Relaxed structures: Pd5Ni2

In Pd5Ni2, one Ni atom in 10 was replaced by Li or Al. All runs used one cell of 35 atoms, in which the atoms and the lattice relaxed.

Pd5Ni2 (I4/mmm), spin-polarized, relaxed in PBEsol:
{"group": "I4/mmm", "cell": {"a": 2.696, "c": 25.874}, "sites": [["Ni", "4e", 0, 0, 0.2781], ["Pd", "2a", 0, 0, 0], ["Pd", "4e", 0, 0, 0.1545], ["Pd", "4e", 0, 0, 0.423]]}

Li substituting for Ni in Pd5Ni2 (I4/mmm), 1 in 10, spin-polarized, relaxed in PBEsol:
{"group": "I4", "cell": {"a": 6.035, "c": 25.824}, "sites": [["Li", "2a", 0, 0, 0.3183], ["Ni", "2a", 0, 0, 0.8788], ["Ni", "8c", 0.0945, 0.7016, 0.822], ["Ni", "8c", 0.0998, 0.6999, 0.3783], ["Pd", "2a", 0, 0, 0.0229], ["Pd", "2a", 0, 0, 0.1777], ["Pd", "2a", 0, 0, 0.445], ["Pd", "2a", 0, 0, 0.6001], ["Pd", "2a", 0, 0, 0.754], ["Pd", "8c", 0.0998, 0.6997, 0.2549], ["Pd", "8c", 0.1, 0.7, 0.1], ["Pd", "8c", 0.1004, 0.7001, 0.523], ["Pd", "8c", 0.1014, 0.6998, 0.9456], ["Pd", "8c", 0.1015, 0.6998, 0.677]]}

Al substituting for Ni in Pd5Ni2 (I4/mmm), 1 in 10, spin-polarized, relaxed in PBEsol:
{"group": "I4", "cell": {"a": 6.04, "c": 25.872}, "sites": [["Al", "2a", 0, 0, 0.3183], ["Ni", "2a", 0, 0, 0.8788], ["Ni", "8c", 0.0959, 0.7019, 0.8223], ["Ni", "8c", 0.0993, 0.7009, 0.3786], ["Pd", "2a", 0, 0, 0.023], ["Pd", "2a", 0, 0, 0.1769], ["Pd", "2a", 0, 0, 0.4459], ["Pd", "2a", 0, 0, 0.5999], ["Pd", "2a", 0, 0, 0.7541], ["Pd", "8c", 0.0997, 0.6999, 0.0998], ["Pd", "8c", 0.1001, 0.6999, 0.5231], ["Pd", "8c", 0.1007, 0.6989, 0.2545], ["Pd", "8c", 0.1008, 0.7001, 0.9458], ["Pd", "8c", 0.1008, 0.7, 0.6767]]}
